Tetragonal TaNb2C3 from first principles

The starting structure is that of NbC (Fm-3m), with 1/3 of the Nb replaced by Ta in one ordered arrangement.

How was it computed?
We optimised the atoms and lattice with plane-wave PBEsol in our DFT code, keeping the symmetry. For comparison we relaxed it with the machine-learned potential PET-OMat-S.

Computing times, on virtual CPUs of a shared AMD EPYC server
Method | k-points | One run
PBEsol (our DFT code) | 11×11×3 | 32 s on 1 CPU
r2SCAN (our DFT code) | 11×11×3 | 59 s on 1 CPU
MS-PBEl (VASP) | 11×11×3 | not given
HSE06 (our DFT code) | 10×10×3 | 1.9 min on 6 CPUs
PET-OMat-S | n/a | under 1 s on 1 CPU
One run is the wall time to compute the 12-atom cell from scratch, at fixed geometry with those k-points, plus any analysis of its bands, orbitals and charges, which differs between methods.

The formation energy's elemental references include diamond-cubic C. The resistivity is only the part that phonons cause in a perfect, ordered crystal, by the Boltzmann equation with harmonic phonons and no thermal expansion. In tests, half of 74 compounds measured 1.1 to 2 times r2SCAN's value, or 1.2 to 2.1 times PBEsol's, in part from their defects. A quarter measured more, carbides often several times as much, and a few about a third less than was computed. Spin-orbit coupling is left out, and can matter with Ta: in tests with Ta, W, Re, Ir and Pt, leaving it out put the resistivity 4 to 36% low. The mean over directions is the inverse of the mean conductivity, and is near a polycrystal's value.

Where are the atoms?
The crystal is tetragonal, P4/nmm (No. 129, origin choice 1), with a = 3.141 Å, c = 13.367 Å. Its sites are C 2c (0, 1/2, 0.2495), 2c (1/2, 0, 0.0817), 2c (1/2, 0, 0.4177); Nb 2c (0, 1/2, 0.4148), 2c (1/2, 0, 0.2504); Ta 2c (0, 1/2, 0.0854).

What does the calculation predict?
Property | PBEsol | PET-OMat-S
Formation energy (eV/atom) | −0.653 | −0.563
Volume per atom (Å³) | 10.99 | 11.36
Resistivity from phonons at 300 K (mean over directions), in μΩ cm | 18.3 | n/a
Bulk modulus (GPa) | 328 | 295

It has no band gap in PBEsol, and the states at the Fermi level are mainly Nb d and C p. It has none in HSE06 either.

What has been measured?
A sample of this composition has been made, with a cell that fits Fm-3m (Demirskyi et al., 2022).

What is known of its stability?
At 0 K, PBEsol finds no imaginary vibration in a supercell of 384 atoms, though r2SCAN in our DFT code finds an imaginary vibration in a supercell of 384 atoms, which may only come from too few k-points.